Cubic Li4Nd6Mn12Pd from first principles

The starting structure is that of La6Pd13Zn4 (Im-3m), with La replaced by Nd, the Pd on one of its sites replaced by Mn, and Zn replaced by Li.

VASP relaxed the atoms and the lattice in PBE, with PBE PAW potentials (Li_sv, Mn_pv, Pd, Nd_3), a 520 eV cutoff, Gaussian smearing of 0.1 eV and 4×4×4 k-points along the computed cell's own vectors. The spins are collinear and spin–orbit coupling is left out, so no moment has an orbital part. An atom's moment is the part within a sphere round it, so the atoms' moments needn't add up to the cell's. In a test, such moments on V to Ni lay typically 0.2 to 0.4 μB from measured ordered moments. In a test, a search of spin orders like the one below ended with antiparallel spins for three in four known antiferromagnets, and with parallel ones for seven in eight ferromagnets.

Computing times, on virtual CPUs of a shared Intel Xeon server
Method | k-points | Work | Runs | Total CPU time
PBE (VASP) | 4×4×4 | 1 cell of 23 atoms, relaxed | 4 | 6 h
A total includes any relaxation, mostly from another method's geometry, and further runs for band edges, spin states, other properties or references, whose cells and meshes can differ.

The 4f electrons of Nd are frozen in the core, as in Nd³⁺, so no computed moment includes theirs. By Hund's rules the free ion has 3.27 μB, from spin and orbit together, and a crystal's field can lower that. The PBE formation energy is against the pure elements, each relaxed by the same method, and has no fitted corrections. In a test on known compounds, such values lay typically 0.05 eV per atom from measured enthalpies, and over 0.18 in one case of ten.

Net spin moment of the 23-atom cell, without the 4f electrons of Nd: PBE gives 37.89 μB
Formation energy: PBE gives 0.273 eV/atom
Volume: PBE gives 19.73 Å³ per atom

In PBE the state given has parallel spins, and no gap or one of under 0.1 eV. Its spins started with sizes of 4 μB on Mn. The crystal was first relaxed from a start with parallel spins, and two other patterns of signs were then tried at that geometry. The first state is the one given. The nearest other had antiparallel spins that don't cancel, with a net moment of 31.24 μB for this cell, and lay 5 meV per atom of Mn above it. So small a difference leaves the true order open. The relaxation kept the symmetry of the atoms and their starting spins. Any distortions of under 0.02 Å were then averaged out.

As the formation energy is positive, the crystal is unstable against its elements in this method.

The crystal is cubic, Im-3m (No. 229), with a = 9.682 Å. These and the sites are of the conventional cell, and the computed one has 23 atoms.

Element | Site | Position | Spin moment in PBE, without the 4f electrons of Nd (μB)
Li | 8c | 1/4, 1/4, 1/4 | −0.02
Mn | 24h | 0, 0.3415, 0.3415 | 3.25
Pd | 2a | 0, 0, 0 | −0.08
Nd | 12e | 0, 0, 0.2952 | −0.24